Trigonal MgLu2IrO6 from first principles

This crystal was built from MgLa2CoO6 (R-3) by replacing La by Lu, then replacing Co by Ir.

We optimised the atoms and lattice with plane-wave r2SCAN in our DFT code, keeping the symmetry. We then ran PBEsol+SOC (VASP) on the result. For comparison we relaxed it with PBEsol (our DFT code).

Computing times, on virtual CPUs of a shared AMD EPYC server
Method | k-points | One run
r2SCAN (our DFT code) | 7×7×7 | 93 s on 1 CPU
PBEsol (our DFT code) | 7×7×7 | 72 s on 1 CPU
PBEsol+SOC (VASP) | 7×7×7 | not given
MS-B86bl (VASP) | 7×7×7 | not given
r2SCAN+rVV10 (our DFT code) | 7×7×7 | 59 s on 1 CPU
HSE06 (our DFT code) | 7×7×7 | 46 s on 12 CPUs
One run is the wall time to compute the 10-atom cell from scratch, at fixed geometry with those k-points, plus any analysis of its bands, orbitals and charges, which differs between methods.

r2SCAN tends to overstate a metal's moments. r2SCAN often misses the gap of magnetic compounds like this one. Bulk MgLu2IrO6 was computed with parallel spins. At its relaxed geometry under PBEsol, the lower of two antiparallel starts ends within 15 meV per magnetic atom, so the true order is left open. That test may not hold for r2SCAN, which finds much larger moments.

The crystal is trigonal (R-3). Its primitive cell in POSCAR format:
MgLu2IrO6
1.0
2.749 1.5871 4.4533
-2.749 1.5871 4.4533
0 -3.1742 4.4533
O Mg Ir Lu
6 1 1 2
Direct
0.2755 0.6356 0.8567
0.7245 0.3644 0.1433
0.8567 0.2755 0.6356
0.1433 0.7245 0.3644
0.6356 0.8567 0.2755
0.3644 0.1433 0.7245
0 0 0
0.5 0.5 0.5
0.2776 0.2776 0.2776
0.7224 0.7224 0.7224

Method | Formation energy (eV/atom) | Spin moment per atom (μB) | Volume per atom (Å³) | Bulk modulus (GPa)
r2SCAN | −2.671 | 0.10 | 11.66 | n/a
PBEsol | −2.485 | 0.08 | 11.59 | 121
PBEsol+SOC | n/a | 0.04 | n/a | n/a

It has no band gap in r2SCAN, and the states at the Fermi level are mainly Ir d and O p.

At 0 K, r2SCAN finds it unstable, with imaginary vibration at the zone centre (down to 666i cm⁻¹), though PBEsol finds no imaginary vibration at the zone centre.